Relaxed structures: Ca14Mg4SN11

A second S atom was put on N sites at different distances from the first, in S-doped Ca7Mg2N6. All runs used one cell of 30 atoms, in which the atoms and the lattice relaxed.

Ca14Mg4SN11 (P1), spin-polarized, relaxed in HSE06:
30
Lattice="3.2056 -6.3766 -0.1481 5.6905 0.0679 6.3332 -6.845 0.2003 6.414" pbc="T T T"
N 1.362 -4.507 1.155
Ca 1.648 -2.051 1.212
N 4.74 -6.185 1.976
Ca 3.179 -4.69 2.788
Ca -0.607 -1.767 3.519
Mg -1.031 -5.995 4.141
N -2.064 -0.044 4.274
Mg 1.885 0.033 4.274
N -1.541 -3.964 4.559
N 4.223 -4.507 5.026
Ca 0.93 -4.094 4.953
Ca 3.659 -2.121 5.108
N 1.312 -1.787 5.051
Ca 6.618 -4.16 5.168
Ca -3.071 -2.034 5.154
Ca 2.692 -6.163 6.207
Ca 5.429 -0.013 6.416
Ca -1.282 -4.278 6.914
N 1.051 -4.596 7.319
Ca 1.633 -2.109 7.395
Ca 4.666 -4.096 7.486
N 4.074 -1.704 7.559
S -2.453 -2.03 7.911
Mg 0.03 -6.057 8.516
N 0.898 0.071 8.539
Mg 3.165 0.095 8.5
Ca 2.272 -4.611 9.427
Ca -0.544 -1.326 9.714
N 0.584 -6.027 10.523
N 0.419 -1.179 11.749

Ca14Mg4SN11 (P1), spin-polarized, relaxed in PBEsol:
30
Lattice="3.2095 -6.3778 -0.1605 5.6575 0.0627 6.2256 -6.8483 0.217 6.3434" pbc="T T T"
N 1.326 -4.474 1.179
Ca 1.606 -2.048 1.245
N 4.739 -6.143 1.883
Ca 3.198 -4.669 2.714
Ca -0.642 -1.778 3.496
Mg -1.046 -6.01 4.116
Mg 1.877 0.042 4.213
N -2.089 -0.079 4.26
N -1.534 -3.953 4.482
Ca 0.943 -4.104 4.809
N 4.198 -4.516 4.949
N 1.332 -1.816 4.927
Ca 3.67 -2.124 4.982
Ca 6.585 -4.143 5.102
Ca -3.1 -2.047 5.109
Ca 2.668 -6.135 6.114
Ca 5.425 -0.024 6.3
Ca -1.252 -4.2 6.819
N 1.064 -4.568 7.19
Ca 1.64 -2.109 7.247
Ca 4.618 -4.089 7.399
N 4.058 -1.694 7.427
S -2.514 -2.024 7.831
Mg 0.02 -6.045 8.361
N 0.863 0.054 8.403
Mg 3.128 0.096 8.37
Ca 2.232 -4.607 9.3
Ca -0.555 -1.344 9.537
N 0.564 -5.984 10.379
N 0.361 -1.231 11.582

Ca14Mg4SN11 (P1), spin-polarized, relaxed in r2SCAN:
30
Lattice="3.2008 -6.3754 -0.1496 5.6857 0.071 6.3454 -6.8182 0.2103 6.4073" pbc="T T T"
N 1.362 -4.511 1.141
Ca 1.628 -2.047 1.212
N 4.732 -6.18 1.98
Ca 3.176 -4.678 2.787
Ca -0.594 -1.77 3.522
Mg -1.019 -5.99 4.142
N -2.051 -0.043 4.27
Mg 1.891 0.046 4.283
N -1.52 -3.959 4.554
N 4.218 -4.501 5.03
Ca 0.955 -4.09 4.955
Ca 3.663 -2.109 5.118
Ca -3.054 -2.034 5.149
N 1.314 -1.772 5.073
Ca 6.613 -4.142 5.17
Ca 2.703 -6.168 6.207
Ca 5.421 0.003 6.427
Ca -1.262 -4.262 6.909
N 1.069 -4.592 7.316
Ca 1.641 -2.106 7.409
Ca 4.662 -4.094 7.492
N 4.08 -1.697 7.568
S -2.44 -2.016 7.904
Mg 0.047 -6.052 8.508
Mg 3.169 0.097 8.509
N 0.913 0.075 8.55
Ca 2.284 -4.602 9.43
Ca -0.531 -1.324 9.715
N 0.595 -6.007 10.52
N 0.43 -1.166 11.755

Ca14Mg4SN11 (P1), spin-polarized, relaxed in r2SCAN+D3(BJ):
30
Lattice="3.1714 -6.3336 -0.1458 5.641 0.0705 6.347 -6.7254 0.2211 6.3738" pbc="T T T"
N 1.37 -4.488 1.114
Ca 1.609 -2.043 1.202
N 4.675 -6.158 1.995
Ca 3.137 -4.647 2.797
Ca -0.55 -1.746 3.496
Mg -0.986 -5.946 4.128
N -1.998 -0.024 4.242
Mg 1.887 0.06 4.287
N -1.491 -3.93 4.542
N 4.189 -4.453 5.02
Ca 0.975 -4.052 4.959
Ca 3.635 -2.084 5.138
Ca -2.991 -2.02 5.114
N 1.293 -1.734 5.1
Ca 6.574 -4.093 5.155
Ca 2.7 -6.152 6.188
Ca 5.38 0.021 6.432
Ca -1.234 -4.233 6.888
N 1.085 -4.557 7.296
Ca 1.623 -2.094 7.423
Ca 4.631 -4.069 7.469
N 4.058 -1.69 7.567
S -2.375 -1.983 7.855
Mg 0.075 -6.009 8.479
N 0.922 0.082 8.54
Mg 3.156 0.094 8.493
Ca 2.302 -4.561 9.4
Ca -0.524 -1.302 9.703
N 0.629 -5.96 10.486
N 0.456 -1.156 11.728

Ca7Mg2SN5 (P1), close pair, relaxed in HSE06:
30
Lattice="3.3844 -6.8501 -0.1784 5.6644 -0.0658 5.9107 -7.3648 0.1715 6.4891" pbc="T T T"
Ca 0.034 -0.425 0.312
N 1.277 -4.787 1.666
Ca 1.616 -2.376 1.813
Ca 3.562 -4.952 2.503
Ca -1.139 -2.087 3.65
Mg -1.038 -6.305 3.809
Mg 1.704 -0.095 4.006
N -1.484 -4.371 4.173
Ca 0.958 -4.472 4.437
N 1.378 -2.121 4.396
N -2.519 -0.253 4.373
N 4.215 -5.052 4.802
Ca 3.801 -2.575 4.91
Ca 6.684 -4.474 5.137
Ca -3.906 -1.907 5.408
Ca 2.463 -6.513 5.994
Ca -1.471 -4.441 6.532
Ca 1.472 -2.206 6.95
N 0.836 -4.963 6.983
N 3.899 -1.896 7.245
Ca 4.586 -4.635 7.311
S -2.942 -2.303 7.905
Mg -0.282 -6.487 7.964
N -2.321 -6.343 8.138
N 0.581 -0.153 8.07
Mg 3.132 -0.055 8.139
Ca 2.004 -4.777 9.104
Ca -0.819 -1.605 9.411
S 0.337 -6.615 10.311
N -0.508 -1.974 11.669

Ca7Mg2SN5 (P1), close pair, relaxed in PBEsol:
30
Lattice="3.364 -6.7769 -0.1775 5.6521 -0.0541 5.8731 -7.3071 0.1774 6.4085" pbc="T T T"
Ca 0.05 -0.435 0.28
N 1.23 -4.698 1.665
Ca 1.622 -2.327 1.817
Ca 3.508 -4.93 2.475
Ca -1.09 -2.016 3.613
Mg -1.079 -6.255 3.844
Mg 1.727 -0.074 3.987
N -1.487 -4.279 4.132
N 1.401 -2.11 4.342
N -2.483 -0.235 4.349
Ca 0.948 -4.435 4.356
N 4.208 -4.987 4.762
Ca 3.792 -2.557 4.818
Ca 6.652 -4.42 5.135
Ca -3.822 -1.92 5.354
Ca 2.508 -6.403 5.94
Ca -1.457 -4.363 6.485
Ca 1.483 -2.243 6.843
N 0.875 -4.833 6.926
N 3.9 -1.899 7.173
Ca 4.555 -4.509 7.298
Mg -0.235 -6.43 7.839
S -2.924 -2.283 7.864
N -2.288 -6.264 8.028
N 0.637 -0.16 8.004
Mg 3.054 -0.052 8.047
Ca 2.011 -4.705 9.052
Ca -0.772 -1.59 9.282
S 0.362 -6.524 10.202
N -0.42 -1.932 11.511

Ca7Mg2SN5 (P1), close pair, relaxed in r2SCAN:
30
Lattice="3.3762 -6.8292 -0.1825 5.6675 -0.0541 5.9262 -7.3305 0.1834 6.4699" pbc="T T T"
Ca 0.029 -0.416 0.307
N 1.266 -4.764 1.652
Ca 1.611 -2.358 1.802
Ca 3.543 -4.935 2.496
Ca -1.108 -2.058 3.651
Mg -1.048 -6.279 3.836
Mg 1.72 -0.08 4.002
N -1.478 -4.335 4.183
Ca 0.972 -4.462 4.432
N 1.386 -2.106 4.395
N -2.501 -0.237 4.37
N 4.214 -5.026 4.796
Ca 3.803 -2.56 4.901
Ca 6.674 -4.453 5.148
Ca -3.865 -1.922 5.378
Ca 2.502 -6.479 5.987
Ca -1.445 -4.404 6.547
Ca 1.482 -2.221 6.945
N 0.874 -4.924 6.971
Ca 4.584 -4.579 7.331
N 3.905 -1.897 7.256
Mg -0.244 -6.471 7.933
S -2.918 -2.27 7.891
N -2.288 -6.303 8.113
N 0.631 -0.136 8.087
Mg 3.099 -0.049 8.144
Ca 2.021 -4.743 9.1
Ca -0.787 -1.585 9.4
S 0.361 -6.573 10.293
N -0.465 -1.939 11.66

Ca7Mg2SN5 (P1), close pair, relaxed in r2SCAN+D3(BJ):
30
Lattice="3.3485 -6.7313 -0.1849 5.6676 -0.0284 5.9349 -7.2179 0.2116 6.3725" pbc="T T T"
Ca 0.035 -0.36 0.282
N 1.266 -4.675 1.58
Ca 1.614 -2.296 1.721
Ca 3.493 -4.854 2.498
Ca -1.021 -1.998 3.599
Mg -1.088 -6.2 3.93
Mg 1.747 -0.041 3.975
N -1.532 -4.223 4.265
N -2.443 -0.213 4.326
Ca 0.965 -4.399 4.426
N 1.385 -2.047 4.4
N 4.227 -4.921 4.77
Ca 3.753 -2.499 4.879
Ca 6.639 -4.334 5.092
Ca -3.673 -2.033 5.19
Ca 2.562 -6.402 5.928
Ca -1.316 -4.254 6.624
N 0.971 -4.874 6.869
Ca 1.516 -2.162 6.932
N 3.933 -1.859 7.231
Ca 4.595 -4.474 7.294
Mg -0.162 -6.413 7.798
S -2.84 -2.169 7.783
N -2.205 -6.16 8.019
N 0.703 -0.052 8.101
Mg 3.072 -0.005 8.142
Ca 2.064 -4.667 8.961
Ca -0.709 -1.522 9.323
S 0.438 -6.436 10.189
N -0.24 -1.773 11.557

Ca7Mg2SN5 (P1), middle pair, relaxed in HSE06:
30
Lattice="3.2188 -6.6492 -0.2716 5.6865 0.1805 6.301 -6.9399 0.2981 6.4741" pbc="T T T"
N 1.3 -4.626 1.015
Ca 1.537 -2.071 1.074
N 4.742 -6.358 1.772
Ca 3.226 -4.767 2.596
Ca -0.619 -2.125 3.555
Mg -1.177 -6.035 4.053
Mg 1.795 -0.078 4.118
S -1.959 0.029 4.336
N -1.668 -4.049 4.47
N 3.969 -4.556 4.988
Ca 6.367 -4.489 4.988
Ca 1.328 -4.119 5.119
Ca -3.416 -2.21 5.144
Ca 3.717 -2.017 5.106
N 1.276 -1.796 5.125
Ca 8.758 -6.423 6.056
Ca 2.9 -6.391 6.27
Ca -1.223 -4.242 6.851
N 1.073 -4.795 7.286
Ca 4.584 -4.113 7.487
Ca 1.701 -2.084 7.505
N 4.139 -1.622 7.506
S -2.58 -2.006 7.904
Mg 3.159 0.258 8.215
Mg -0.075 -6.272 8.357
N 1.016 0.165 8.512
Ca 1.963 -4.67 9.442
Ca -0.532 -1.199 9.704
N 0.331 -6.169 10.428
N 0.323 -0.733 11.738

Ca7Mg2SN5 (P1), middle pair, relaxed in PBEsol:
30
Lattice="3.2068 -6.5851 -0.2661 5.652 0.1676 6.289 -6.8647 0.3155 6.4307" pbc="T T T"
N 1.306 -4.564 0.98
Ca 1.478 -2.049 1.088
N 4.708 -6.262 1.751
Ca 3.205 -4.689 2.562
Ca -0.604 -2.157 3.555
Mg -1.133 -5.977 4.047
Mg 1.739 -0.03 4.132
S -1.918 0.014 4.308
N -1.701 -4.011 4.499
N 3.96 -4.536 4.964
Ca 6.352 -4.409 4.96
Ca 1.422 -4.092 5.102
Ca -3.373 -2.205 5.142
Ca 3.712 -1.959 5.093
N 1.262 -1.774 5.153
Ca 8.752 -6.323 6.028
Ca -0.308 0.188 6.518
Ca -1.143 -4.126 6.835
N 1.13 -4.723 7.255
Ca 4.557 -4.1 7.414
Ca 1.72 -2.093 7.497
N 4.144 -1.638 7.478
S -2.552 -1.946 7.857
Mg 3.17 0.238 8.168
Mg -0.047 -6.191 8.317
N 1.025 0.145 8.481
Ca 2.003 -4.626 9.403
Ca -0.518 -1.188 9.641
N 0.37 -6.059 10.393
N 0.319 -0.78 11.683

Ca7Mg2SN5 (P1), middle pair, relaxed in r2SCAN:
30
Lattice="3.2154 -6.6131 -0.2606 5.6951 0.1742 6.3473 -6.8903 0.3065 6.467" pbc="T T T"
N 1.318 -4.608 0.99
Ca 1.516 -2.044 1.086
N 4.741 -6.315 1.801
Ca 3.223 -4.725 2.603
Ca -0.59 -2.144 3.567
Mg -1.145 -6.004 4.066
Mg 1.782 -0.04 4.163
S -1.933 0.025 4.33
N -1.66 -4.032 4.514
N 3.994 -4.546 5.006
Ca 6.396 -4.436 5.009
Ca 3.725 -1.984 5.146
Ca 1.387 -4.101 5.151
Ca -3.376 -2.215 5.161
N 1.279 -1.769 5.185
Ca 8.766 -6.366 6.106
Ca -0.3 0.21 6.563
Ca -1.168 -4.194 6.877
N 1.126 -4.76 7.315
Ca 4.601 -4.105 7.484
N 4.158 -1.626 7.548
Ca 1.721 -2.094 7.559
S -2.535 -1.965 7.907
Mg 3.185 0.244 8.255
Mg -0.033 -6.226 8.394
N 1.04 0.17 8.553
Ca 2.03 -4.651 9.47
Ca -0.502 -1.195 9.734
N 0.383 -6.113 10.461
N 0.355 -0.75 11.776

Ca7Mg2SN5 (P1), middle pair, relaxed in r2SCAN+D3(BJ):
30
Lattice="3.198 -6.5567 -0.2527 5.66 0.1631 6.3485 -6.8041 0.3214 6.4281" pbc="T T T"
N 1.335 -4.565 0.969
Ca 1.48 -2.023 1.097
N 4.712 -6.254 1.807
Ca 3.211 -4.666 2.595
Ca -0.566 -2.142 3.555
Mg -1.108 -5.961 4.058
Mg 1.761 -0.009 4.175
S -1.898 0.024 4.304
N -1.642 -4.006 4.523
N 3.992 -4.511 4.982
Ca 6.38 -4.368 4.994
Ca 1.427 -4.067 5.135
Ca -3.329 -2.208 5.146
Ca 3.713 -1.951 5.156
N 1.266 -1.741 5.198
Ca 8.725 -6.287 6.112
Ca -0.292 0.167 6.548
Ca -1.101 -4.123 6.861
N 1.177 -4.709 7.29
Ca 4.579 -4.088 7.443
N 4.154 -1.626 7.549
Ca 1.723 -2.096 7.566
S -2.478 -1.914 7.857
Mg 3.184 0.232 8.24
Mg 0.006 -6.151 8.372
N 1.046 0.173 8.541
Ca 2.082 -4.615 9.441
Ca -0.49 -1.186 9.704
N 0.43 -6.039 10.43
N 0.365 -0.776 11.744

Ca7Mg2SN5 (P1), far pair, relaxed in HSE06:
30
Lattice="3.2443 -6.7869 -0.1598 5.5964 0.0092 5.9851 -7.2404 0.0655 6.5449" pbc="T T T"
N 1.178 -4.818 1.5
Ca 1.087 -2.207 1.627
Ca 3.311 -4.853 2.539
Mg -1.017 -6.343 3.677
Ca -1.524 -2.345 3.729
Mg 5.245 -6.496 3.78
N -1.586 -4.598 4.431
N -2.43 -0.29 4.402
S 1.135 -1.966 4.589
N 4.13 -4.921 4.818
Ca 0.887 -4.716 4.764
Ca 4.025 -2.284 4.934
Ca 6.63 -4.384 5.109
Ca -3.981 -1.701 5.693
Ca 2.61 -6.698 5.971
Ca -1.447 -4.502 6.786
N 0.901 -5.017 7.171
Ca 4.412 -4.64 7.219
Ca 1.613 -2.412 7.325
N 3.984 -1.95 7.371
N -2.335 -6.294 8.147
S -3.004 -2.347 8.112
N 0.725 -0.283 8.058
Mg 3.22 -0.058 8.104
Mg -0.242 -6.527 8.339
Ca 1.828 -4.948 9.422
Ca -0.767 -1.608 9.432
N 0.159 -6.399 10.414
N -0.692 -1.897 11.716
Ca -1.625 0.069 12.48

Ca7Mg2SN5 (P1), far pair, relaxed in PBEsol:
30
Lattice="3.3574 -6.6594 -0.2119 5.7544 0.0384 5.9367 -7.2189 0.2507 6.2819" pbc="T T T"
N 1.215 -4.531 1.534
Ca 1.476 -2.049 1.533
Ca 3.419 -4.821 2.477
Ca -1.269 -2.066 3.443
Mg 5.441 -6.279 3.723
Mg -1.206 -6.342 3.888
N -1.534 -4.318 4.189
Ca 0.878 -4.548 4.33
N -2.444 -0.232 4.264
S 1.24 -1.857 4.465
N 4.37 -4.683 4.727
Ca 4.029 -2.184 4.711
Ca 6.803 -4.247 5.093
Ca -3.613 -1.972 5.284
Ca 2.753 -6.335 5.849
Ca 5.674 -0.077 5.949
Ca -1.262 -4.257 6.543
N 1.106 -4.771 6.909
Ca 1.781 -2.349 7.083
N 4.12 -1.732 7.1
Ca 4.61 -4.367 7.226
N -2.163 -5.977 7.872
S -2.881 -2.127 7.871
Mg -0.024 -6.266 8.011
N 0.849 -0.131 7.975
Mg 3.103 0.097 8.018
Ca -0.544 -1.594 9.085
Ca 2.043 -4.802 9.15
N 0.341 -6.101 10.132
N -0.073 -1.4 11.283

Ca7Mg2SN5 (P1), far pair, relaxed in r2SCAN:
30
Lattice="3.2423 -6.7845 -0.1579 5.5976 0.0097 5.9907 -7.2149 0.0741 6.5256" pbc="T T T"
N 1.176 -4.803 1.492
Ca 1.104 -2.21 1.623
Ca 3.311 -4.85 2.537
Mg -1.023 -6.336 3.699
Ca -1.496 -2.327 3.716
Mg 5.241 -6.498 3.782
N -1.573 -4.575 4.428
N -2.422 -0.281 4.389
S 1.144 -1.96 4.595
N 4.134 -4.916 4.82
Ca 0.91 -4.708 4.751
Ca 4.03 -2.275 4.926
Ca 6.623 -4.39 5.109
Ca -3.946 -1.732 5.656
Ca 2.62 -6.677 5.974
Ca -1.424 -4.489 6.781
N 0.928 -5.02 7.159
Ca 4.411 -4.622 7.229
Ca 1.625 -2.412 7.326
N 3.995 -1.936 7.364
N -2.313 -6.284 8.136
S -2.991 -2.336 8.097
N 0.75 -0.268 8.063
Mg 3.205 -0.047 8.104
Mg -0.219 -6.532 8.315
Ca 1.841 -4.948 9.415
Ca -0.75 -1.601 9.413
N 0.18 -6.399 10.399
N -0.66 -1.889 11.699
Ca -1.602 0.067 12.48

Ca7Mg2SN5 (P1), far pair, relaxed in r2SCAN+D3(BJ):
30
Lattice="3.224 -6.7332 -0.1528 5.5803 0.0122 5.9788 -7.1313 0.0908 6.4554" pbc="T T T"
N 1.171 -4.737 1.481
Ca 1.143 -2.188 1.601
Ca 3.29 -4.822 2.536
Mg -1.031 -6.281 3.729
Ca -1.431 -2.279 3.658
Mg 5.218 -6.445 3.768
N -1.57 -4.5 4.424
N -2.389 -0.268 4.352
S 1.156 -1.936 4.584
Ca 0.941 -4.662 4.704
N 4.12 -4.866 4.805
Ca 4.015 -2.229 4.898
Ca 6.582 -4.362 5.088
Ca -3.847 -1.811 5.54
Ca 2.62 -6.618 5.956
Ca -1.353 -4.427 6.759
N 0.987 -4.984 7.101
Ca 4.391 -4.56 7.207
Ca 1.643 -2.394 7.295
N 3.998 -1.891 7.315
S -2.931 -2.305 8.015
N 0.789 -0.235 8.045
N -2.255 -6.223 8.077
Mg 3.163 -0.023 8.069
Mg -0.168 -6.494 8.233
Ca 1.863 -4.907 9.349
Ca -0.709 -1.575 9.346
N 0.23 -6.36 10.326
N -0.561 -1.84 11.613
Ca -1.53 0.088 12.414
